Computed properties of Hg3PbS3Te (Pmn21)

This crystal was built from Hg4S3Te (Pmn21) by replacing 25% of the Hg by Cd in an ordered pattern, then replacing Cd by Pb.

How was it computed?
Our DFT code relaxed the cell in r2SCAN, with our DFT code's soft PAW datasets, plane waves to 500 eV, Gaussian smearing of 0.02 eV. A copy was also relaxed with the hybrid HSE06 (our DFT code) and PBEsol (our DFT code).

Computing times, on virtual CPUs of a shared AMD EPYC server
Method | k-points | One run
r2SCAN (our DFT code) | 3×4×4 | 64 s on 2 CPUs
PBEsol (our DFT code) | 3×4×4 | 78 s on 1 CPU
r2SCAN-L (VASP) | 3×4×4 | not given
r2SCAN+SOC (our DFT code) | 3×4×4 | 77 s on 6 CPUs
HSEsol (our DFT code) | 2×3×3 | 87 s on 2 CPUs
HSE06 (our DFT code) | 2×3×3 | 86 s on 2 CPUs
One run is the wall time to compute the 16-atom cell from scratch, at fixed geometry with those k-points, plus any analysis of its bands, orbitals and charges, which differs between methods. Semilocal runs correct the energies, forces and stresses of HSEsol (our DFT code) and HSE06 (our DFT code) for a coarse k-mesh, and a single run's time leaves them out.

An atom moved by 1.6 Å as the cell relaxed, so its bonds may not be those that it was built with. Spin-orbit coupling is left out of the properties listed below, though the crystal holds Hg, Pb and Te. The formation energy's elemental references include the S8 molecule. The HSE06 k-mesh is coarse, which can put its gap about 0.05 eV off.

Where are the atoms?
data_Hg3PbS3Te
_symmetry_space_group_name_H-M 'Pmn21'
_symmetry_Int_Tables_number 31
_cell_length_a 8.703
_cell_length_b 7.533
_cell_length_c 6.949
_cell_angle_alpha 90
_cell_angle_beta 90
_cell_angle_gamma 90
loop_
_atom_site_label
_atom_site_fract_x
_atom_site_fract_y
_atom_site_fract_z
S1 0 0.1235 0.8663
S2 0.2824 0.3984 0.3491
Te1 0 0.9134 0.3869
Hg1 0 0.7525 0.0395
Pb1 0 0.4109 0.6056
Hg2 0.2235 0.2231 0.0585

What does the calculation predict?
Property | Method and value
Band gap (eV) | r2SCAN gives 0.90, HSE06 gives 1.41, PBEsol gives 0.60
Formation energy (eV/atom) | r2SCAN gives −0.285, HSE06 gives −0.272, PBEsol gives −0.215
Volume per atom (Å³) | r2SCAN gives 28.47, HSE06 gives 29.31, PBEsol gives 27.01
Bulk modulus (GPa) | PBEsol gives 30

In r2SCAN the gap is nearly direct; the valence edge is mainly S p; the conduction edge is mainly Hg s and S p.

What is known of its stability?
At 0 K, r2SCAN finds a vibration that is very soft or unstable.